Relaxed structures: Sn2GeSi7

Biaxial strain was applied to Sn2GeSi7 in the (010) plane. Positive strain is tensile. Indices refer to the conventional cell of the ordered crystal (Cm). The atoms and the rest of the lattice relaxed, so that the only stress is the imposed one.

Sn2GeSi7 (Cm), -2% biaxial strain in the (010) plane, relaxed in PBE (VASP):
{"group": "Cm", "cell": {"a": 20.541, "b": 4.087, "c": 5.623, "beta": 105.79}, "sites": [["Ge", "2a", 0.3906, 0.5, 0.6651], ["Si", "2a", 0.0009, 0.5, 0.2227], ["Si", "2a", 0.0999, 0.5, 0.0928], ["Si", "2a", 0.1008, 0, 0.8722], ["Si", "2a", 0.199, 0.5, 0.4195], ["Si", "2a", 0.2988, 0.5, 0.2955], ["Si", "2a", 0.3083, 0, 0.0819], ["Si", "2a", 0.3996, 0, 0.908], ["Sn", "2a", 0.2045, 0, 0.6991], ["Sn", "2a", 0.4975, 0.5, 0.4931]]}

Sn2GeSi7 (Cm), -1% biaxial strain in the (010) plane, relaxed in PBE (VASP):
{"group": "Cm", "cell": {"a": 20.751, "b": 4.064, "c": 5.68, "beta": 105.79}, "sites": [["Ge", "2a", 0.1093, 0, 0.3363], ["Si", "2a", 0.1004, 0.5, 0.0908], ["Si", "2a", 0.1918, 0.5, 0.9197], ["Si", "2a", 0.2012, 0, 0.7033], ["Si", "2a", 0.301, 0, 0.5814], ["Si", "2a", 0.3992, 0.5, 0.1291], ["Si", "2a", 0.4001, 0, 0.9059], ["Si", "2a", 0.4991, 0, 0.7784], ["Sn", "2a", 0.0023, 0, 0.5056], ["Sn", "2a", 0.2957, 0.5, 0.2997]]}

Sn2GeSi7 (Cm), +1% biaxial strain in the (010) plane, relaxed in PBE (VASP):
{"group": "Cm", "cell": {"a": 21.17, "b": 4.025, "c": 5.795, "beta": 105.79}, "sites": [["Ge", "2a", 0.109, 0, 0.3385], ["Si", "2a", 0.1004, 0.5, 0.0889], ["Si", "2a", 0.192, 0.5, 0.9223], ["Si", "2a", 0.2012, 0, 0.7013], ["Si", "2a", 0.3009, 0, 0.5829], ["Si", "2a", 0.3992, 0.5, 0.1309], ["Si", "2a", 0.4, 0, 0.9038], ["Si", "2a", 0.4992, 0, 0.7801], ["Sn", "2a", 0.0021, 0, 0.5034], ["Sn", "2a", 0.2959, 0.5, 0.2978]]}

Sn2GeSi7 (Cm), +2% biaxial strain in the (010) plane, relaxed in PBE (VASP):
{"group": "Cm", "cell": {"a": 21.38, "b": 4.008, "c": 5.853, "beta": 105.79}, "sites": [["Ge", "2a", 0.1088, 0, 0.3393], ["Si", "2a", 0.1005, 0.5, 0.088], ["Si", "2a", 0.1921, 0.5, 0.9233], ["Si", "2a", 0.2012, 0, 0.7006], ["Si", "2a", 0.3008, 0, 0.5836], ["Si", "2a", 0.3992, 0.5, 0.1316], ["Si", "2a", 0.4, 0, 0.9031], ["Si", "2a", 0.4993, 0, 0.7808], ["Sn", "2a", 0.002, 0, 0.5026], ["Sn", "2a", 0.296, 0.5, 0.2972]]}

Sn2GeSi7 (Cm), +2% biaxial strain in the (010) plane, other dimensions held, relaxed in PBE (VASP):
{"group": "Cm", "cell": {"a": 21.38, "b": 4.043, "c": 5.853, "beta": 105.79}, "sites": [["Ge", "2a", 0.1088, 0, 0.3388], ["Si", "2a", 0.1005, 0.5, 0.0883], ["Si", "2a", 0.1922, 0.5, 0.923], ["Si", "2a", 0.2012, 0, 0.7009], ["Si", "2a", 0.3008, 0, 0.583], ["Si", "2a", 0.3992, 0.5, 0.1311], ["Si", "2a", 0.4, 0, 0.9035], ["Si", "2a", 0.4993, 0, 0.7802], ["Sn", "2a", 0.0019, 0, 0.5033], ["Sn", "2a", 0.2961, 0.5, 0.298]]}
